Relaxed structures: PtF4

Films of PtF4 were cut with (010) or (100) faces. Each has the bulk's composition, and bare surfaces. The in-plane lattice was held at the bulk's, and all atoms relaxed.

The (010) surface of PtF4 (Fdd2), 9.6 Å film, relaxed in PBE (GPAW):
20
Lattice="5.6291 -0.003 0 -2.3807 5.1009 0 0 0 22.0341" pbc="T T F"
F 2.611 2.535 5.972
F -1.53 4.698 6.512
Pt 2.434 4.06 7.052
F 0.74 3.534 7.613
F 4.661 0.712 8.11
F 2.061 0.759 8.962
F 3.616 2.949 9.169
Pt 3.698 1.13 9.798
F 1.493 4.45 10.44
F -0.091 1.66 10.581
F 2.724 1.659 11.453
F -1.322 4.451 11.594
Pt 0.884 1.132 12.236
F 0.802 2.951 12.865
F 4.875 0.757 13.072
F 1.847 0.714 13.924
F 3.555 3.533 14.421
Pt -0.381 4.061 14.982
F 1.284 4.696 15.522
F -0.204 2.536 16.063
